Relaxed structures: TaV2W3

A uniaxial stress strained TaV2W3 along [100]. Positive strain is tensile. Indices refer to the conventional cell of the ordered crystal (Cmmm). The atoms and the rest of the lattice relaxed, so that the only stress is the imposed one.

TaV2W3 (Cmmm), -1.5% uniaxial strain along [100], relaxed in LDA (VASP):
{"group": "Cmmm", "cell": {"a": 3.054, "b": 4.473, "c": 12.949}, "sites": [["Ta", "2a", 0, 0, 0], ["V", "4k", 0, 0, 0.3393], ["W", "2c", 0, 0.5, 0.5], ["W", "4l", 0, 0.5, 0.1787]]}

TaV2W3 (Cmmm), -0.75% uniaxial strain along [100], relaxed in LDA (VASP):
{"group": "Cmmm", "cell": {"a": 3.078, "b": 4.461, "c": 12.915}, "sites": [["Ta", "2a", 0, 0, 0], ["V", "4k", 0, 0, 0.3392], ["W", "2c", 0, 0.5, 0.5], ["W", "4l", 0, 0.5, 0.1787]]}

TaV2W3 (Cmmm), +0.75% uniaxial strain along [100], relaxed in LDA (VASP):
{"group": "Cmmm", "cell": {"a": 3.124, "b": 4.436, "c": 12.853}, "sites": [["Ta", "2a", 0, 0, 0], ["V", "4k", 0, 0, 0.3393], ["W", "2c", 0, 0.5, 0.5], ["W", "4l", 0, 0.5, 0.1787]]}

TaV2W3 (Cmmm), +1.5% uniaxial strain along [100], relaxed in LDA (VASP):
{"group": "Cmmm", "cell": {"a": 3.147, "b": 4.424, "c": 12.825}, "sites": [["Ta", "2a", 0, 0, 0], ["V", "4k", 0, 0, 0.3393], ["W", "2c", 0, 0.5, 0.5], ["W", "4l", 0, 0.5, 0.1787]]}

TaV2W3 (Cmmm), +1.5% uniaxial strain along [100], other dimensions held, relaxed in LDA (VASP):
{"group": "Cmmm", "cell": {"a": 3.147, "b": 4.449, "c": 12.883}, "sites": [["Ta", "2a", 0, 0, 0], ["V", "4k", 0, 0, 0.3392], ["W", "2c", 0, 0.5, 0.5], ["W", "4l", 0, 0.5, 0.1787]]}
